Crystal record: CoPdNi (P3m1)

The starting structure is that of Ni (Fm-3m), with 1/3 of the Ni replaced by Co and 1/3 of the Ni replaced by Pd in one ordered arrangement.

How was it computed?
The DFT code relaxed the cell in PBEsol, with the DFT code's soft PAW datasets, plane waves to 420 eV, Gaussian smearing of 0.1 eV. That geometry also served for r2SCAN. A copy was also relaxed with the machine-learned potential PET-OMat-S.

Computing times, on virtual CPUs of a shared Intel Xeon (Granite Rapids) server
Method | k-points | One run
PBEsol | 16×16×6 | 57 s on 4 CPUs
r2SCAN | 16×16×6 | 3.1 min on 1 CPU
PET-OMat-S | n/a | under 1 s on 1 CPU
One run is the wall time to compute the 3-atom cell from scratch, at fixed geometry with those k-points, plus any analysis of its bands, orbitals and charges, which differs between methods.

The density of states is a broadened average over interpolated bands, and can be 20% or more from the value at the Fermi level itself. Bulk CoPdNi was computed with parallel spins. At its relaxed geometry under PBEsol, the lower of two antiparallel starts ends about 15 meV per magnetic atom higher, and no other order was tried.

Where are the atoms?
The crystal is trigonal (P3m1). Its primitive cell in JSON:
{"lattice_angstrom": [[1.2962, 2.2451, 0.0], [-2.5924, 0.0, 0.0], [0.0, 0.0, 6.1985]], "species": ["Co", "Ni", "Pd"], "fractional": [[0.0, 0.0, 0.9861], [0.3333, 0.6667, 0.6814], [0.6667, 0.3333, 0.3324]]}

What is known of its stability?
At 0 K, PET-OMat-S finds no imaginary vibration in a supercell of 48 atoms. In PBEsol it is unstable against its elements.

What does the calculation predict?
Property | PBEsol | PET-OMat-S | r2SCAN
Formation energy (eV/atom) | 0.083 | 0.065 | n/a
Spin moment per atom (μB) | 0.93 | n/a | 0.99
Volume per atom (Å³) | 12.03 | 12.53 | n/a
Bulk modulus (GPa) | 217 | 182 | n/a
Density of states at E_F (states/eV per atom) | 1.20 | n/a | 1.02

It has no band gap in PBEsol, and the states at the Fermi level are mainly Co d and Ni d.